Relaxed structures: In4Se3S

In In4Se3S, every In atom was replaced by Al or Ga. Each began in the structure of In4Se3S, and the atoms and the lattice relaxed within its symmetry.

In4Se3S (Cm), relaxed in rVV10 (our DFT code):
{"group": "Cm", "cell": {"a": 16.761, "b": 4.073, "c": 7.051, "beta": 98.0}, "sites": [["In", "2a", 0.0003, 0.5, 0.4983], ["In", "2a", 0.1706, 0, 0.0613], ["In", "2a", 0.1714, 0.5, 0.5526], ["In", "2a", 0.4999, 0.5, 0.0017], ["S", "2a", 0.2395, 0, 0.4128], ["Se", "2a", 0.2485, 0.5, 0.9161], ["Se", "2a", 0.4206, 0.5, 0.3082], ["Se", "2a", 0.4224, 0, 0.8066]]}

In4Se3S (Cm), relaxed in LDA (VASP):
{"group": "Cm", "cell": {"a": 16.327, "b": 3.939, "c": 6.818, "beta": 97.95}, "sites": [["In", "2a", 0.0003, 0, 0.0018], ["In", "2a", 0.0009, 0.5, 0.4985], ["In", "2a", 0.1699, 0, 0.061], ["In", "2a", 0.1709, 0.5, 0.5526], ["S", "2a", 0.2405, 0, 0.4132], ["Se", "2a", 0.2491, 0.5, 0.9164], ["Se", "2a", 0.4199, 0.5, 0.308], ["Se", "2a", 0.4215, 0, 0.8062]]}

In4Se3S (Cm), relaxed in BEEF-vdW (VASP):
{"group": "Cm", "cell": {"a": 17.936, "b": 4.084, "c": 7.07, "beta": 97.53}, "sites": [["In", "2a", 0.0051, 0, 0.0026], ["In", "2a", 0.0051, 0.5, 0.5005], ["In", "2a", 0.1657, 0, 0.059], ["In", "2a", 0.1659, 0.5, 0.5518], ["S", "2a", 0.2285, 0, 0.4095], ["Se", "2a", 0.2384, 0.5, 0.9129], ["Se", "2a", 0.4316, 0.5, 0.311], ["Se", "2a", 0.4327, 0, 0.8104]]}

In4Se3S (Cm), relaxed in r2SCAN+D4 (our DFT code):
{"group": "Cm", "cell": {"a": 17.013, "b": 3.99, "c": 6.908, "beta": 97.73}, "sites": [["In", "2a", 0.3314, 0, 0.4477], ["In", "2a", 0.3322, 0.5, 0.9403], ["In", "2a", 0.497, 0, 0.5003], ["In", "2a", 0.4975, 0.5, 0.9979], ["S", "2a", 0.2655, 0.5, 0.5888], ["Se", "2a", 0.0727, 0.5, 0.1916], ["Se", "2a", 0.0739, 0, 0.6902], ["Se", "2a", 0.2566, 0, 0.0856]]}

In4Se3S (Cm), relaxed in HSE06+D3(BJ) (our DFT code):
{"group": "Cm", "cell": {"a": 16.429, "b": 3.946, "c": 6.832, "beta": 97.92}, "sites": [["In", "2a", 0.0002, 0, 0.0019], ["In", "2a", 0.001, 0.5, 0.4984], ["In", "2a", 0.1699, 0, 0.061], ["In", "2a", 0.171, 0.5, 0.5526], ["S", "2a", 0.2395, 0, 0.4129], ["Se", "2a", 0.2478, 0.5, 0.9159], ["Se", "2a", 0.421, 0.5, 0.3086], ["Se", "2a", 0.4227, 0, 0.8064]]}

Al4Se3S (Cm), relaxed in rVV10 (our DFT code):
{"group": "Cm", "cell": {"a": 16.374, "b": 3.76, "c": 6.509, "beta": 97.52}, "sites": [["Al", "2a", 0.3345, 0, 0.4516], ["Al", "2a", 0.3349, 0.5, 0.9386], ["Al", "2a", 0.4939, 0, 0.4998], ["Al", "2a", 0.4941, 0.5, 0.9959], ["S", "2a", 0.2728, 0.5, 0.5913], ["Se", "2a", 0.0658, 0.5, 0.189], ["Se", "2a", 0.0678, 0, 0.6878], ["Se", "2a", 0.2631, 0, 0.0883]]}

Al4Se3S (Cm), relaxed in LDA (VASP):
{"group": "Cm", "cell": {"a": 16.159, "b": 3.66, "c": 6.334, "beta": 97.41}, "sites": [["Al", "2a", 0.0054, 0, 0.0044], ["Al", "2a", 0.0057, 0.5, 0.4996], ["Al", "2a", 0.1653, 0, 0.0615], ["Al", "2a", 0.1659, 0.5, 0.5484], ["S", "2a", 0.2297, 0, 0.4097], ["Se", "2a", 0.2384, 0.5, 0.9121], ["Se", "2a", 0.4302, 0.5, 0.3117], ["Se", "2a", 0.4325, 0, 0.8104]]}

Al4Se3S (Cm), relaxed in BEEF-vdW (VASP):
{"group": "Cm", "cell": {"a": 17.291, "b": 3.751, "c": 6.493, "beta": 96.98}, "sites": [["Al", "2a", 0.0101, 0.5, 0.5024], ["Al", "2a", 0.0101, 0, 0.0056], ["Al", "2a", 0.1609, 0, 0.059], ["Al", "2a", 0.1611, 0.5, 0.5469], ["S", "2a", 0.219, 0, 0.4053], ["Se", "2a", 0.2288, 0.5, 0.9082], ["Se", "2a", 0.4406, 0.5, 0.3155], ["Se", "2a", 0.4423, 0, 0.8149]]}

Al4Se3S (Cm), relaxed in r2SCAN+D4 (our DFT code):
{"group": "Cm", "cell": {"a": 16.564, "b": 3.701, "c": 6.406, "beta": 97.31}, "sites": [["Al", "2a", 0.007, 0, 0.0044], ["Al", "2a", 0.0072, 0.5, 0.5007], ["Al", "2a", 0.1637, 0, 0.0605], ["Al", "2a", 0.1642, 0.5, 0.5483], ["S", "2a", 0.2247, 0, 0.4079], ["Se", "2a", 0.2335, 0.5, 0.9105], ["Se", "2a", 0.4355, 0.5, 0.3132], ["Se", "2a", 0.4373, 0, 0.8123]]}

Al4Se3S (Cm), relaxed in HSE06+D3(BJ) (our DFT code):
{"group": "Cm", "cell": {"a": 16.055, "b": 3.658, "c": 6.331, "beta": 97.43}, "sites": [["Al", "2a", 0.0052, 0, 0.0046], ["Al", "2a", 0.0055, 0.5, 0.4993], ["Al", "2a", 0.1655, 0, 0.0617], ["Al", "2a", 0.1662, 0.5, 0.5483], ["S", "2a", 0.2297, 0, 0.4096], ["Se", "2a", 0.2378, 0.5, 0.9117], ["Se", "2a", 0.4303, 0.5, 0.312], ["Se", "2a", 0.4329, 0, 0.8105]]}

Ga4Se3S (Cm), relaxed in BEEF-vdW (VASP):
{"group": "Cm", "cell": {"a": 17.044, "b": 3.8, "c": 6.575, "beta": 97.6}, "sites": [["Ga", "2a", 0.0117, 0.5, 0.5011], ["Ga", "2a", 0.0118, 0, 0.0034], ["Ga", "2a", 0.159, 0, 0.0591], ["Ga", "2a", 0.1592, 0.5, 0.5502], ["S", "2a", 0.2196, 0, 0.4082], ["Se", "2a", 0.2294, 0.5, 0.9122], ["Se", "2a", 0.4406, 0.5, 0.312], ["Se", "2a", 0.4418, 0, 0.8115]]}
